Relaxed structures: MnSb2S4

In MnSb2S4, one S atom in 16 (site 2 of 4) was replaced by N, Cl or Br. All runs used one cell of 28 atoms, in which the atoms and the lattice relaxed.

MnSb2S4 (P-1), spin-polarized, not the ground state, relaxed in r2SCAN+rVV10:
{"group": "P-1", "cell": {"a": 3.8, "b": 6.568, "c": 13.927, "alpha": 88.4, "beta": 82.18, "gamma": 73.19}, "sites": [["Mn", "1a", 0, 0, 0], ["Mn", "1h", 0.5, 0.5, 0.5], ["S", "2i", 0.1533, 0.2341, 0.459], ["S", "2i", 0.1604, 0.8463, 0.8323], ["S", "2i", 0.3818, 0.2741, 0.9625], ["S", "2i", 0.4887, 0.3504, 0.6728], ["Sb", "2i", 0.142, 0.0897, 0.6265], ["Sb", "2i", 0.225, 0.4203, 0.1305]]}

MnSb2S4 (P-1), spin-polarized, not the ground state, relaxed in rVV10:
{"group": "P-1", "cell": {"a": 3.875, "b": 6.65, "c": 13.652, "alpha": 88.07, "beta": 81.84, "gamma": 73.06}, "sites": [["Mn", "1a", 0, 0, 0], ["Mn", "1h", 0.5, 0.5, 0.5], ["S", "2i", 0.1532, 0.2402, 0.4535], ["S", "2i", 0.1604, 0.8486, 0.8305], ["S", "2i", 0.3841, 0.2719, 0.9596], ["S", "2i", 0.4889, 0.3472, 0.6752], ["Sb", "2i", 0.1448, 0.082, 0.6282], ["Sb", "2i", 0.2204, 0.4252, 0.1344]]}

N substituting for S (site 2 of 4) in MnSb2S4 (P-1), 1 in 16, spin-polarized, not the ground state, relaxed in r2SCAN+rVV10 (doubtful: the cells may differ in a second way, such as a distortion that only some of them made, so their differences needn't come from the stated change):
28
Lattice="-6.2256 1.8519 0.2844 0.0174 7.4818 1.012 -0.0458 -3.6625 -14.1618" pbc="T T T"
S -4.502 0.046 -13.21
S -4.586 3.744 -12.527
Sb -2.583 -2.005 -12.178
Sb -2.554 1.737 -11.711
S -0.919 -0.241 -11.325
S -0.915 3.537 -10.811
S -4.089 1.229 -8.907
S -3.98 4.963 -8.27
Sb -5.727 3.043 -8.077
Sb -5.738 6.756 -7.617
S -1.484 -0.821 -7.455
S -1.491 2.876 -6.952
Mn -3.224 0.955 -6.622
Mn -3.062 4.645 -6.014
S -4.839 2.746 -5.803
S -4.841 6.428 -5.323
Sb -0.773 2.779 -4.57
S -2.368 0.617 -4.387
N -2.038 4.442 -4.347
Sb -0.778 6.108 -4.113
S -5.247 2.207 -2.12
S -5.263 5.949 -1.618
Sb -3.601 4.003 -1.376
Sb -3.6 7.732 -0.691
S -1.619 1.964 -0.322
S -1.575 5.714 0.163
Mn -6.167 1.888 0.255
Mn -6.164 5.613 0.767

N substituting for S (site 2 of 4) in MnSb2S4 (P-1), 1 in 16, spin-polarized, not the ground state, relaxed in rVV10 (doubtful: the cells may differ in a second way, such as a distortion that only some of them made, so their differences needn't come from the stated change):
28
Lattice="-6.3009 1.8945 0.2894 0.0115 7.6307 1.0471 -0.0499 -3.8366 -13.9036" pbc="T T T"
S -4.592 -0.071 -12.898
S -4.698 3.684 -12.159
Sb -2.664 -2.166 -11.93
Sb -2.642 1.652 -11.455
S -0.954 -0.364 -11.085
S -0.942 3.501 -10.553
S -4.127 1.224 -8.752
S -4.037 5.038 -8.091
Sb -5.817 3.092 -7.948
Sb -5.852 6.87 -7.472
S -1.541 -0.877 -7.329
S -1.521 2.912 -6.823
Mn -3.266 0.956 -6.481
Mn -3.104 4.704 -5.82
S -4.863 2.767 -5.64
S -4.895 6.538 -5.131
Sb -0.744 2.809 -4.396
S -2.385 0.608 -4.274
N -2.074 4.489 -4.156
Sb -0.761 6.187 -3.92
S -5.302 2.231 -2.084
S -5.332 6.038 -1.571
Sb -3.594 4.07 -1.381
Sb -3.622 7.873 -0.642
S -1.613 1.987 -0.387
S -1.564 5.816 0.112
Mn -6.245 1.908 0.257
Mn -6.243 5.711 0.786

Cl substituting for S (site 2 of 4) in MnSb2S4 (P-1), 1 in 16, spin-polarized, not the ground state, relaxed in r2SCAN+rVV10:
28
Lattice="-6.2257 1.953 0.0664 0.0024 7.8201 0.0078 0.0338 -1.9693 -13.6464" pbc="T T T"
Mn -6.138 3.874 -13.563
S -4.42 1.922 -13.057
S -4.424 5.85 -13.068
Sb -2.515 -0.048 -11.811
Sb -2.493 3.895 -11.807
S -0.83 1.925 -11.308
S -0.854 5.84 -11.34
S -4.176 2.007 -9.109
S -4.156 5.822 -9.123
Sb -5.773 3.916 -8.595
Sb -5.7 7.822 -8.526
S -1.492 -0.017 -7.413
S -1.595 3.935 -7.338
Mn -3.086 1.901 -6.811
Mn -3.104 5.926 -6.847
S -4.735 7.821 -6.202
S -4.945 3.91 -6.029
Sb -0.406 0.11 -5.164
Sb -0.45 3.801 -5.139
S -2.051 1.938 -4.464
Cl -2.365 5.871 -4.418
S -5.232 1.968 -2.251
S -5.241 5.838 -2.213
Sb -3.592 3.904 -1.728
Sb -3.622 7.812 -1.748
S -1.656 1.953 -0.464
S -1.645 5.846 -0.464
Mn -6.183 1.953 0.053

Cl substituting for S (site 2 of 4) in MnSb2S4 (P-1), 1 in 16, spin-polarized, not the ground state, relaxed in rVV10:
28
Lattice="-6.3184 1.9699 0.0416 0.0061 7.8995 0.0048 -0.017 -1.9842 -13.4198" pbc="T T T"
Mn -6.319 3.913 -13.365
S -4.58 1.946 -12.818
S -4.577 5.914 -12.827
Sb -2.695 -0.042 -11.58
Sb -2.675 3.941 -11.581
S -0.924 1.951 -11.111
S -0.952 5.903 -11.139
S -4.22 2.032 -8.989
S -4.21 5.881 -9.036
Sb -5.9 3.951 -8.489
Sb -5.855 7.905 -8.412
S -1.524 -0.015 -7.372
S -1.609 3.994 -7.292
Mn -3.128 6.005 -6.805
Mn -3.118 1.923 -6.708
S -4.763 7.895 -6.068
S -4.971 3.926 -5.865
Sb -0.367 0.091 -5.027
Sb -0.404 3.863 -5.015
S -2.091 1.963 -4.383
Cl -2.435 5.927 -4.329
S -5.338 1.979 -2.248
S -5.341 5.9 -2.207
Sb -3.612 3.938 -1.76
Sb -3.63 7.883 -1.776
S -1.698 1.969 -0.506
S -1.685 5.906 -0.513
Mn -6.307 1.968 0.032

Br substituting for S (site 2 of 4) in MnSb2S4 (P-1), 1 in 16, spin-polarized, not the ground state, relaxed in r2SCAN+rVV10:
28
Lattice="-6.2061 1.954 0.1251 0.0034 7.8268 0.015 0.1557 -1.984 -13.8519" pbc="T T T"
Mn 0.148 1.914 -13.811
Mn 0.139 5.841 -13.827
S -4.347 1.911 -13.197
S -4.35 5.843 -13.205
Sb -2.422 -0.059 -11.959
Sb -2.404 3.882 -11.953
S -0.743 1.914 -11.479
S -0.764 5.829 -11.5
S -4.049 5.828 -9.253
S -4.055 1.997 -9.219
Sb -5.642 3.907 -8.688
Sb -5.58 7.823 -8.617
S -1.37 -0.028 -7.508
S -1.466 3.939 -7.434
Mn -2.99 5.916 -6.984
Mn -2.961 1.9 -6.912
S -4.592 7.807 -6.305
S -4.77 3.91 -6.17
Sb -0.27 0.114 -5.272
Sb -0.297 3.785 -5.249
S -1.901 1.93 -4.56
Br -2.226 5.866 -4.323
S -5.304 1.97 -2.186
S -5.304 5.85 -2.145
Sb -3.659 3.907 -1.664
Sb -3.685 7.825 -1.68
S -1.716 1.955 -0.418
S -1.712 5.853 -0.416

Br substituting for S (site 2 of 4) in MnSb2S4 (P-1), 1 in 16, spin-polarized, not the ground state, relaxed in rVV10:
28
Lattice="-6.3057 1.9632 0.1053 0.0104 7.8856 0.0171 0.1157 -2.0029 -13.6215" pbc="T T T"
Mn 0.072 1.922 -13.573
Mn 0.079 5.883 -13.591
S -4.498 5.884 -12.952
S -4.505 1.921 -12.943
Sb -2.598 -0.067 -11.719
Sb -2.577 3.908 -11.709
S -0.827 1.921 -11.265
S -0.848 5.869 -11.287
S -4.102 5.861 -9.179
S -4.099 2.014 -9.093
Sb -5.772 3.923 -8.566
Sb -5.738 7.879 -8.485
S -1.395 -0.03 -7.477
S -1.475 3.989 -7.389
Mn -3.012 5.971 -6.961
Mn -2.993 1.914 -6.802
S -4.602 7.842 -6.167
S -4.787 3.904 -5.989
Sb -0.229 0.086 -5.132
Sb -0.243 3.835 -5.12
S -1.932 1.94 -4.478
Br -2.303 5.898 -4.214
S -5.411 1.981 -2.187
S -5.412 5.897 -2.127
Sb -3.68 3.937 -1.688
Sb -3.692 7.876 -1.7
S -1.757 1.966 -0.459
S -1.753 5.898 -0.453
